Relaxed structures: InN

Biaxial strain was applied to InN in the (001) plane. Positive strain is tensile. The atoms and the rest of the lattice relaxed, so that the only stress is the imposed one.

InN (P42/mnm), relaxed in HSE06 (VASP):
{"group": "P4_2/mnm", "cell": {"a": 6.054, "c": 3.537}, "sites": [["In", "4f", 0.1825, 0.1825, 0], ["N", "4g", 0.1793, 0.8207, 0]]}

InN (P42/mnm), relaxed in PBEsol (GPAW):
{"group": "P4_2/mnm", "cell": {"a": 6.044, "c": 3.533}, "sites": [["In", "4f", 0.1831, 0.1831, 0], ["N", "4g", 0.1785, 0.8215, 0]]}

InN (P42/mnm), relaxed in AM05 (VASP):
{"group": "P4_2/mnm", "cell": {"a": 6.062, "c": 3.537}, "sites": [["In", "4f", 0.1827, 0.1827, 0], ["N", "4g", 0.1787, 0.8213, 0]]}

InN (P42/mnm), relaxed in TM (VASP):
{"group": "P4_2/mnm", "cell": {"a": 6.058, "c": 3.565}, "sites": [["In", "4f", 0.1834, 0.1834, 0], ["N", "4g", 0.1793, 0.8207, 0]]}

InN (P42/mnm), -0.5% biaxial strain in the (001) plane, relaxed in HSE06 (VASP):
{"group": "P4_2/mnm", "cell": {"a": 6.024, "c": 3.552}, "sites": [["In", "4f", 0.183, 0.183, 0], ["N", "4g", 0.18, 0.82, 0]]}

InN (P42/mnm), -0.5% biaxial strain in the (001) plane, relaxed in PBEsol (GPAW):
{"group": "P4_2/mnm", "cell": {"a": 6.014, "c": 3.549}, "sites": [["In", "4f", 0.1836, 0.1836, 0], ["N", "4g", 0.1793, 0.8207, 0]]}

InN (P42/mnm), -0.5% biaxial strain in the (001) plane, relaxed in r2SCAN (VASP):
{"group": "P4_2/mnm", "cell": {"a": 6.038, "c": 3.568}, "sites": [["In", "4f", 0.1834, 0.1834, 0], ["N", "4g", 0.1799, 0.8201, 0]]}

InN (P42/mnm), -0.5% biaxial strain in the (001) plane, relaxed in AM05 (VASP):
{"group": "P4_2/mnm", "cell": {"a": 6.032, "c": 3.553}, "sites": [["In", "4f", 0.1833, 0.1833, 0], ["N", "4g", 0.1794, 0.8206, 0]]}

InN (P42/mnm), -0.5% biaxial strain in the (001) plane, relaxed in TM (VASP):
{"group": "P4_2/mnm", "cell": {"a": 6.029, "c": 3.583}, "sites": [["In", "4f", 0.1841, 0.1841, 0], ["N", "4g", 0.1801, 0.8199, 0]]}

InN (P42/mnm), -1% biaxial strain in the (001) plane, relaxed in HSE06 (VASP):
{"group": "P4_2/mnm", "cell": {"a": 5.993, "c": 3.567}, "sites": [["In", "4f", 0.1835, 0.1835, 0], ["N", "4g", 0.1807, 0.8193, 0]]}

InN (P42/mnm), -1% biaxial strain in the (001) plane, relaxed in PBEsol (GPAW):
{"group": "P4_2/mnm", "cell": {"a": 5.983, "c": 3.566}, "sites": [["In", "4f", 0.1842, 0.1842, 0], ["N", "4g", 0.1801, 0.8199, 0]]}

InN (P42/mnm), -1% biaxial strain in the (001) plane, relaxed in r2SCAN (VASP):
{"group": "P4_2/mnm", "cell": {"a": 6.008, "c": 3.583}, "sites": [["In", "4f", 0.184, 0.184, 0], ["N", "4g", 0.1807, 0.8193, 0]]}

InN (P42/mnm), -1% biaxial strain in the (001) plane, relaxed in AM05 (VASP):
{"group": "P4_2/mnm", "cell": {"a": 6.001, "c": 3.569}, "sites": [["In", "4f", 0.1838, 0.1838, 0], ["N", "4g", 0.1802, 0.8198, 0]]}

InN (P42/mnm), -1% biaxial strain in the (001) plane, relaxed in TM (VASP):
{"group": "P4_2/mnm", "cell": {"a": 5.998, "c": 3.604}, "sites": [["In", "4f", 0.1852, 0.1852, 0], ["N", "4g", 0.1807, 0.8193, 0]]}

InN (P42/mnm), -1.5% biaxial strain in the (001) plane, relaxed in HSE06 (VASP):
{"group": "P4_2/mnm", "cell": {"a": 5.963, "c": 3.582}, "sites": [["In", "4f", 0.1841, 0.1841, 0], ["N", "4g", 0.1815, 0.8185, 0]]}

InN (P42/mnm), -1.5% biaxial strain in the (001) plane, relaxed in PBEsol (GPAW):
{"group": "P4_2/mnm", "cell": {"a": 5.953, "c": 3.582}, "sites": [["In", "4f", 0.1848, 0.1848, 0], ["N", "4g", 0.1809, 0.8191, 0]]}

InN (P42/mnm), -1.5% biaxial strain in the (001) plane, relaxed in r2SCAN (VASP):
{"group": "P4_2/mnm", "cell": {"a": 5.978, "c": 3.599}, "sites": [["In", "4f", 0.1845, 0.1845, 0], ["N", "4g", 0.1815, 0.8185, 0]]}

InN (P42/mnm), -1.5% biaxial strain in the (001) plane, relaxed in AM05 (VASP):
{"group": "P4_2/mnm", "cell": {"a": 5.971, "c": 3.585}, "sites": [["In", "4f", 0.1844, 0.1844, 0], ["N", "4g", 0.181, 0.819, 0]]}

InN (P42/mnm), -1.5% biaxial strain in the (001) plane, relaxed in TM (VASP):
{"group": "P4_2/mnm", "cell": {"a": 5.968, "c": 3.619}, "sites": [["In", "4f", 0.1855, 0.1855, 0], ["N", "4g", 0.1817, 0.8183, 0]]}

InN (P42/mnm), -1.5% biaxial strain in the (001) plane, other dimensions held, relaxed in HSE06 (VASP):
{"group": "P4_2/mnm", "cell": {"a": 5.963, "c": 3.537}, "sites": [["In", "4f", 0.1835, 0.1835, 0], ["N", "4g", 0.1805, 0.8195, 0]]}

InN (P42/mnm), -1.5% biaxial strain in the (001) plane, other dimensions held, relaxed in PBEsol (GPAW):
{"group": "P4_2/mnm", "cell": {"a": 5.953, "c": 3.533}, "sites": [["In", "4f", 0.1842, 0.1842, 0], ["N", "4g", 0.1798, 0.8202, 0]]}

InN (P42/mnm), -1.5% biaxial strain in the (001) plane, other dimensions held, relaxed in r2SCAN (VASP):
{"group": "P4_2/mnm", "cell": {"a": 5.978, "c": 3.552}, "sites": [["In", "4f", 0.184, 0.184, 0], ["N", "4g", 0.1804, 0.8196, 0]]}

InN (P42/mnm), -1.5% biaxial strain in the (001) plane, other dimensions held, relaxed in AM05 (VASP):
{"group": "P4_2/mnm", "cell": {"a": 5.971, "c": 3.537}, "sites": [["In", "4f", 0.1838, 0.1838, 0], ["N", "4g", 0.1799, 0.8201, 0]]}

InN (P42/mnm), -1.5% biaxial strain in the (001) plane, other dimensions held, relaxed in TM (VASP):
{"group": "P4_2/mnm", "cell": {"a": 5.968, "c": 3.565}, "sites": [["In", "4f", 0.1846, 0.1846, 0], ["N", "4g", 0.1806, 0.8194, 0]]}
